Relaxed structures: Cs3CdH5

In Cs3CdH5, every Cs atom was replaced by Na, K or Rb. Each began in the structure of Cs3CdH5, and the atoms and the lattice relaxed within its symmetry.

Cs3CdH5 (I4/mcm), relaxed in r2SCAN+D4 (our DFT code):
{"group": "I4/mcm", "cell": {"a": 8.298, "c": 12.629}, "sites": [["Cd", "4b", 0, 0.5, 0.25], ["Cs", "4a", 0, 0, 0.25], ["Cs", "8h", 0.1799, 0.3201, 0.5], ["H", "4c", 0, 0, 0], ["H", "16l", 0.1253, 0.3747, 0.1636]]}

Cs3CdH5 (I4/mcm), relaxed in mBEEF (VASP):
{"group": "I4/mcm", "cell": {"a": 8.663, "c": 12.996}, "sites": [["Cd", "4b", 0, 0.5, 0.25], ["Cs", "4a", 0, 0, 0.25], ["Cs", "8h", 0.1798, 0.3202, 0.5], ["H", "4c", 0, 0, 0], ["H", "16l", 0.121, 0.379, 0.1648]]}

Na3CdH5 (I4/mcm), unstable to distortion according to a learned potential, relaxed in PBEsol (our DFT code):
{"group": "I4/mcm", "cell": {"a": 6.742, "c": 10.666}, "sites": [["Cd", "4b", 0, 0.5, 0.25], ["H", "4c", 0, 0, 0], ["H", "16l", 0.1471, 0.3529, 0.1458], ["Na", "4a", 0, 0, 0.25], ["Na", "8h", 0.1821, 0.3179, 0.5]]}

Na3CdH5 (I4/mcm), unstable to distortion according to a learned potential, relaxed in mBEEF (VASP):
{"group": "I4/mcm", "cell": {"a": 6.824, "c": 10.784}, "sites": [["Cd", "4b", 0, 0.5, 0.25], ["H", "4c", 0, 0, 0], ["H", "16l", 0.1458, 0.3542, 0.1456], ["Na", "4a", 0, 0, 0.25], ["Na", "8h", 0.1822, 0.3178, 0.5]]}

K3CdH5 (I4/mcm), relaxed in r2SCAN (our DFT code):
{"group": "I4/mcm", "cell": {"a": 7.588, "c": 11.689}, "sites": [["Cd", "4b", 0, 0.5, 0.25], ["H", "4c", 0, 0, 0], ["H", "16l", 0.1344, 0.3656, 0.155], ["K", "4a", 0, 0, 0.25], ["K", "8h", 0.1798, 0.3202, 0.5]]}

K3CdH5 (I4/mcm), relaxed in mBEEF (VASP):
{"group": "I4/mcm", "cell": {"a": 7.747, "c": 11.858}, "sites": [["Cd", "4b", 0, 0.5, 0.25], ["H", "4c", 0, 0, 0], ["H", "16l", 0.1324, 0.3676, 0.156], ["K", "4a", 0, 0, 0.25], ["K", "8h", 0.1806, 0.3194, 0.5]]}

Rb3CdH5 (I4/mcm), relaxed in PBEsol (our DFT code):
{"group": "I4/mcm", "cell": {"a": 7.861, "c": 11.985}, "sites": [["Cd", "4b", 0, 0.5, 0.25], ["H", "4c", 0, 0, 0], ["H", "16l", 0.1303, 0.3697, 0.1584], ["Rb", "4a", 0, 0, 0.25], ["Rb", "8h", 0.1798, 0.3202, 0.5]]}

Rb3CdH5 (I4/mcm), relaxed in r2SCAN+D4 (our DFT code):
{"group": "I4/mcm", "cell": {"a": 7.891, "c": 12.086}, "sites": [["Cd", "4b", 0, 0.5, 0.25], ["H", "4c", 0, 0, 0], ["H", "16l", 0.1305, 0.3695, 0.159], ["Rb", "4a", 0, 0, 0.25], ["Rb", "8h", 0.1796, 0.3204, 0.5]]}

Rb3CdH5 (I4/mcm), relaxed in mBEEF (VASP):
{"group": "I4/mcm", "cell": {"a": 8.169, "c": 12.358}, "sites": [["Cd", "4b", 0, 0.5, 0.25], ["H", "4c", 0, 0, 0], ["H", "16l", 0.127, 0.373, 0.1601], ["Rb", "4a", 0, 0, 0.25], ["Rb", "8h", 0.1802, 0.3198, 0.5]]}

Rb3CdH5 (I4/mcm), held on the lattice of Cs3CdH5, relaxed in r2SCAN (our DFT code):
{"group": "I4/mcm", "cell": {"a": 8.377, "c": 12.701}, "sites": [["Cd", "4b", 0, 0.5, 0.25], ["H", "4c", 0, 0, 0], ["H", "16l", 0.1235, 0.3765, 0.1611], ["Rb", "4a", 0, 0, 0.25], ["Rb", "8h", 0.181, 0.319, 0.5]]}

Rb3CdH5 (I4/mcm), held on the lattice of Cs3CdH5, relaxed in PBEsol (our DFT code):
{"group": "I4/mcm", "cell": {"a": 8.215, "c": 12.491}, "sites": [["Cd", "4b", 0, 0.5, 0.25], ["H", "4c", 0, 0, 0], ["H", "16l", 0.125, 0.375, 0.1603], ["Rb", "4a", 0, 0, 0.25], ["Rb", "8h", 0.1809, 0.3191, 0.5]]}

Rb3CdH5 (I4/mcm), held on the lattice of Cs3CdH5, relaxed in mBEEF (VASP):
{"group": "I4/mcm", "cell": {"a": 8.663, "c": 12.995}, "sites": [["Cd", "4b", 0, 0.5, 0.25], ["H", "4c", 0, 0, 0], ["H", "16l", 0.1206, 0.3794, 0.1624], ["Rb", "4a", 0, 0, 0.25], ["Rb", "8h", 0.181, 0.319, 0.5]]}
